Relaxed structures from a DFT study of H on O's site in GeO2 (P42/mnm)

They can include metastable forms and reference structures, such as a clean host or a free molecule. Learned potentials proposed many of the starting structures, and made any amorphous part.

A periodic cell (Ge32HO63, charge +1), relaxed in DD-RSH-CAM:
96
Lattice="0 8.8233 -5.7402 8.8233 0 -5.7402 -8.8233 0 -5.7402" pbc="T T T"
O 0.854 7.999 -15.825
O -1.355 7.47 -14.365
Ge 4.406 8.822 -14.348
O 0.859 3.54 -12.905
O -0.841 5.26 -12.918
Ge -2.196 6.628 -12.911
Ge 2.201 6.619 -12.919
O -3.564 7.983 -12.918
O 0.852 7.979 -12.925
O 5.253 7.96 -12.917
O -1.357 3.065 -11.481
O 3.063 3.065 -11.479
Ge -4.408 4.417 -11.48
Ge 0.001 4.418 -11.482
O -3.048 5.776 -11.481
O 1.354 5.765 -11.481
O -5.76 7.467 -11.481
O -1.349 7.476 -11.481
O 3.05 7.467 -11.481
Ge 4.404 8.816 -11.481
O -0.826 0.854 -10.085
Ge -2.216 2.218 -10.053
O 0.861 3.537 -10.059
Ge -6.606 6.609 -10.053
Ge -2.197 6.628 -10.051
Ge 2.263 2.264 -10.006
O -3.561 3.564 -10.049
O 5.26 3.561 -10.04
O -5.26 5.263 -10.05
O -0.84 5.259 -10.044
O 3.56 5.261 -10.04
Ge 2.201 6.619 -10.043
Ge 6.581 6.582 -10.024
O -3.566 7.984 -10.044
O 0.851 7.978 -10.038
O 5.254 7.96 -10.045
Ge 0.01 0.011 -8.619
O -3.056 1.352 -8.618
O 1.367 1.368 -8.627
O 5.767 1.352 -8.604
O -1.351 3.049 -8.619
O -5.756 3.068 -8.626
O 3.071 3.072 -8.59
Ge -4.407 4.417 -8.617
Ge -0.003 4.407 -8.608
Ge 4.42 4.421 -8.604
O -7.473 5.769 -8.618
O -3.062 5.763 -8.63
O 1.352 5.767 -8.604
O 5.763 5.764 -8.593
O -5.776 7.473 -8.619
O -1.356 7.469 -8.598
O 3.047 7.473 -8.604
Ge 4.407 8.822 -8.615
O -5.285 0.86 -7.165
O -0.845 0.853 -7.185
O 3.558 0.851 -7.176
Ge -2.206 2.203 -7.179
Ge 2.204 2.205 -7.164
Ge 6.607 2.218 -7.169
Ge -6.57 2.255 -7.209
O -3.564 3.56 -7.181
O 0.849 3.559 -7.176
O 5.263 3.566 -7.171
O -5.264 5.261 -7.181
O -0.865 5.255 -7.177
O 3.565 5.264 -7.171
Ge -2.243 6.581 -7.199
Ge 2.217 6.608 -7.17
O 0.851 7.996 -7.139
H -7.372 1.453 -5.759
Ge -4.407 0.002 -5.742
Ge 0.003 0.004 -5.741
O 5.769 1.347 -5.741
O -3.06 1.355 -5.741
O 1.353 1.354 -5.741
O -1.358 3.051 -5.741
O 3.054 3.056 -5.74
Ge -4.399 4.425 -5.741
Ge -0.009 4.405 -5.741
O -3.072 5.752 -5.741
O 1.346 5.771 -5.741
O -1.414 7.411 -5.742
Ge -0.161 8.664 -5.742
O -5.288 0.862 -4.319
O -0.846 0.852 -4.298
O 3.558 0.85 -4.305
Ge -2.206 2.202 -4.304
Ge 2.204 2.205 -4.315
O 0.849 3.56 -4.305
O -0.865 5.255 -4.306
Ge 0.009 0.01 -2.865
O 1.365 1.366 -2.857
O -1.352 3.049 -2.864
Ge -0.003 4.408 -2.874
O -0.828 0.853 -1.399

A periodic cell (Ge32HO63, net moment 1 μB), relaxed in DD-RSH-CAM:
96
Lattice="0 8.8233 -5.7402 8.8233 0 -5.7402 -8.8233 0 -5.7402" pbc="T T T"
O 0.859 8.009 -15.828
O 1.346 5.79 -14.369
O -1.353 7.473 -14.377
Ge -4.398 8.818 -14.354
O 0.83 3.61 -12.924
O -0.865 5.287 -12.922
Ge -2.2 6.626 -12.919
Ge 2.205 6.622 -12.924
O -3.538 7.961 -12.922
O 0.843 7.965 -12.921
O 5.261 7.959 -12.917
H 1.498 1.501 -11.476
O -1.359 3.075 -11.485
Ge -0.004 4.444 -11.484
O -3.058 5.769 -11.485
O 1.356 5.78 -11.486
O -5.752 7.468 -11.484
O -1.353 7.474 -11.485
O 3.055 7.471 -11.485
Ge -4.383 8.822 -11.486
Ge 4.406 8.822 -11.486
O -0.818 0.862 -10.087
Ge -2.21 2.224 -10.057
O -3.568 3.558 -10.053
O -5.268 5.259 -10.054
Ge -6.604 6.617 -10.057
Ge -2.2 6.626 -10.052
O 5.26 7.959 -10.053
Ge 2.213 2.216 -10.036
O 0.831 3.609 -10.045
O 5.268 3.563 -10.037
O -0.866 5.289 -10.048
O 3.56 5.272 -10.038
Ge 2.204 6.622 -10.047
Ge 6.575 6.578 -10.025
O -3.539 7.962 -10.048
O 0.842 7.965 -10.049
Ge 0.013 0.017 -8.61
O 1.344 1.347 -8.55
O -3.037 1.35 -8.629
O -5.773 3.054 -8.625
O -1.351 3.056 -8.621
O 3.05 3.054 -8.605
Ge -4.425 4.402 -8.617
Ge -0.008 4.429 -8.615
Ge 4.399 4.402 -8.613
Ge 8.815 4.428 -8.615
O -3.069 5.757 -8.63
O 1.348 5.79 -8.601
O 5.754 5.757 -8.6
O -5.77 7.476 -8.622
O -1.354 7.473 -8.593
O 3.052 7.475 -8.609
Ge -4.398 8.819 -8.614
O -5.218 0.834 -7.184
O -0.862 0.847 -7.181
O 3.574 0.851 -7.178
Ge -6.611 2.216 -7.193
Ge -2.205 2.208 -7.183
Ge 2.197 2.201 -7.168
Ge 6.614 2.223 -7.172
O -3.555 3.564 -7.192
O 0.846 3.578 -7.178
O 5.255 3.558 -7.176
O -5.263 5.271 -7.192
O -0.867 5.264 -7.177
O 3.555 5.259 -7.176
Ge -2.249 6.578 -7.204
Ge 2.22 6.617 -7.172
O 0.858 8.009 -7.142
Ge -0.003 0 -5.745
O 5.78 1.347 -5.744
O -3.047 1.359 -5.745
O 1.349 1.352 -5.745
O -5.724 3.103 -5.744
O -1.355 3.059 -5.745
O 3.051 3.055 -5.745
Ge -4.422 4.404 -5.745
Ge -0.005 4.409 -5.745
Ge 4.414 4.417 -5.745
O -3.077 5.75 -5.745
O 1.344 5.783 -5.745
O -1.415 7.412 -5.745
Ge -0.161 8.666 -5.745
O -5.217 0.834 -4.305
O -0.862 0.846 -4.309
O 3.575 0.849 -4.311
Ge -2.204 2.208 -4.308
Ge 2.198 2.201 -4.322
O 0.846 3.577 -4.311
O -0.868 5.264 -4.313
Ge 0.013 0.016 -2.879
O 1.343 1.347 -2.941
O -3.036 1.35 -2.861
O -1.352 3.055 -2.868
O -0.818 0.862 -1.402

A periodic cell (Ge32HO63, charge -1), relaxed in DD-RSH-CAM:
96
Lattice="0 8.8233 -5.7402 8.8233 0 -5.7402 -8.8233 0 -5.7402" pbc="T T T"
O 0.806 7.881 -15.714
O 3.06 7.483 -14.35
Ge 0.004 4.416 -14.338
O -1.357 7.467 -14.325
O 0.836 3.589 -12.893
O -0.857 5.274 -12.904
Ge -2.202 6.622 -12.904
Ge 2.223 6.626 -12.912
O -3.55 7.967 -12.904
O 0.859 7.979 -12.902
O 5.27 7.982 -12.915
O -1.35 3.036 -11.476
O 3.244 3.245 -11.477
Ge -0.009 4.43 -11.475
Ge 4.501 4.502 -11.476
O -3.056 5.768 -11.476
O 1.375 5.78 -11.476
O 5.8 5.801 -11.476
O -5.788 7.475 -11.476
O -1.35 7.475 -11.476
O 3.069 7.489 -11.476
O 7.449 7.45 -11.475
Ge 8.735 8.736 -11.476
Ge -4.395 8.815 -11.475
Ge 2.264 2.265 -10.15
O 0.835 3.591 -10.057
O -0.944 0.807 -9.974
Ge -2.201 2.192 -10.033
O -3.557 3.563 -10.044
O 5.332 3.616 -10.019
O -5.262 5.268 -10.044
O -0.859 5.275 -10.048
O 3.615 5.333 -10.019
Ge -6.632 6.624 -10.032
Ge -2.203 6.622 -10.048
Ge 2.223 6.626 -10.04
Ge 6.624 6.625 -10.007
O -3.549 7.966 -10.048
O 0.859 7.979 -10.049
O 5.269 7.981 -10.036
Ge -4.409 0.005 -8.597
Ge 0.019 0.02 -8.603
O -3.081 1.381 -8.587
O 1.361 1.363 -8.627
O 5.742 1.382 -8.625
O -5.757 3.068 -8.575
O -1.342 3.061 -8.61
O 3.066 3.068 -8.636
O 7.482 3.061 -8.601
Ge -4.406 4.418 -8.608
Ge 0.004 4.417 -8.614
Ge 4.416 4.418 -8.605
O -7.444 5.743 -8.586
O 1.38 5.743 -8.625
O -3.052 5.773 -8.621
O 5.772 5.773 -8.59
O -1.358 7.467 -8.628
O 3.06 7.483 -8.601
O -5.235 0.838 -7.153
O -0.846 0.86 -7.162
O 3.564 0.858 -7.178
Ge -2.198 2.224 -7.171
Ge 2.203 2.205 -7.196
Ge 6.622 2.192 -7.179
O -3.492 3.616 -7.193
O 0.857 3.565 -7.178
O 5.266 3.563 -7.168
O -5.208 5.333 -7.193
O -0.843 5.271 -7.176
O 3.562 5.267 -7.168
Ge -2.199 6.626 -7.205
Ge 2.191 6.623 -7.179
O 0.803 7.876 -7.238
Ge -6.557 2.268 -7.06
Ge 0.011 0.012 -5.735
Ge 4.412 0.014 -5.735
H -7.868 0.957 -5.743
O -3.045 1.377 -5.736
O 1.361 1.363 -5.734
O 5.754 1.356 -5.735
O -1.335 3.071 -5.736
O 3.054 3.055 -5.736
Ge 0.012 4.414 -5.735
Ge 4.405 4.406 -5.735
O 1.355 5.755 -5.735
O -5.235 0.836 -4.317
O -0.845 0.86 -4.308
O 3.563 0.858 -4.292
Ge -2.198 2.224 -4.3
Ge 2.203 2.205 -4.274
O 0.857 3.564 -4.292
O -0.843 5.27 -4.296
Ge -4.408 0.005 -2.873
Ge 0.018 0.019 -2.868
O 1.362 1.363 -2.84
O -0.948 0.805 -1.499

A periodic cell (Ge32HO63, net moment 1 μB), relaxed in DD-RSH-CAM:
96
Lattice="0 8.8233 -5.7402 8.8233 0 -5.7402 -8.8233 0 -5.7402" pbc="T T T"
O 0.849 7.994 -15.824
O 1.346 5.788 -14.369
O -1.354 7.471 -14.376
O 0.82 3.619 -12.927
O -0.872 5.292 -12.919
Ge -2.2 6.625 -12.915
Ge 2.204 6.62 -12.923
O -3.533 7.953 -12.919
O 0.844 7.967 -12.924
O 5.259 7.957 -12.918
O -1.36 3.074 -11.482
O 3.091 3.093 -11.451
Ge -4.408 4.418 -11.483
Ge -0.003 4.44 -11.484
Ge 4.399 4.4 -11.478
O -3.059 5.766 -11.479
O 1.355 5.778 -11.484
O -5.751 7.465 -11.482
O -1.352 7.473 -11.482
O 3.055 7.468 -11.486
Ge -4.386 8.822 -11.484
Ge -0.004 8.821 -11.487
Ge 4.407 8.819 -11.486
H 1.426 1.429 -11.128
O -0.832 0.85 -10.083
Ge -2.21 2.221 -10.055
O -3.566 3.558 -10.052
O -5.268 5.259 -10.053
Ge -6.604 6.615 -10.055
Ge -2.199 6.626 -10.052
O 0.84 7.959 -10.053
O 5.261 7.955 -10.054
Ge 2.223 2.225 -10.026
O 0.842 3.599 -10.039
O 5.27 3.562 -10.034
O -0.859 5.283 -10.047
O 3.561 5.273 -10.035
Ge 2.203 6.621 -10.046
Ge 6.576 6.578 -10.028
O -3.543 7.966 -10.046
Ge 0.012 0.014 -8.614
O -3.037 1.349 -8.628
O 1.354 1.356 -8.567
O -5.77 3.056 -8.642
O -1.352 3.057 -8.619
O 3.054 3.057 -8.601
Ge -4.424 4.401 -8.617
Ge -0.005 4.424 -8.614
Ge 4.406 4.408 -8.611
Ge 8.81 4.431 -8.616
O -3.067 5.758 -8.629
O 1.347 5.787 -8.599
O 5.756 5.758 -8.601
O -5.769 7.473 -8.619
O -1.353 7.473 -8.594
O 3.053 7.472 -8.61
Ge -4.402 8.821 -8.613
Ge 4.429 8.812 -8.616
O -5.206 0.822 -7.187
O -0.858 0.846 -7.184
O 3.573 0.85 -7.179
Ge -6.604 2.221 -7.217
Ge -2.206 2.206 -7.183
Ge 2.199 2.201 -7.17
Ge 6.616 2.223 -7.173
O -3.564 3.557 -7.188
O 0.848 3.575 -7.178
O 5.258 3.56 -7.175
O -5.268 5.261 -7.188
O -0.868 5.261 -7.178
O 3.559 5.26 -7.176
Ge -2.248 6.577 -7.202
Ge 2.221 6.618 -7.173
O 0.861 8.011 -7.14
O 1.348 1.35 -5.757
O 3.053 3.055 -5.751
O 5.781 1.346 -5.746
O -3.047 1.357 -5.743
O -1.357 3.057 -5.746
Ge -0.006 4.409 -5.745
O -3.078 5.747 -5.746
O 1.345 5.783 -5.746
O -1.414 7.411 -5.747
Ge -0.162 8.664 -5.741
O -5.226 0.844 -4.299
O -0.866 0.842 -4.313
O 3.578 0.847 -4.316
Ge -2.204 2.205 -4.306
Ge 2.197 2.199 -4.336
O 0.845 3.58 -4.316
O -0.871 5.263 -4.314
O 1.338 1.34 -2.974
Ge 0.016 0.018 -2.882
O -3.038 1.348 -2.859
O -1.353 3.055 -2.87
O -0.813 0.864 -1.399
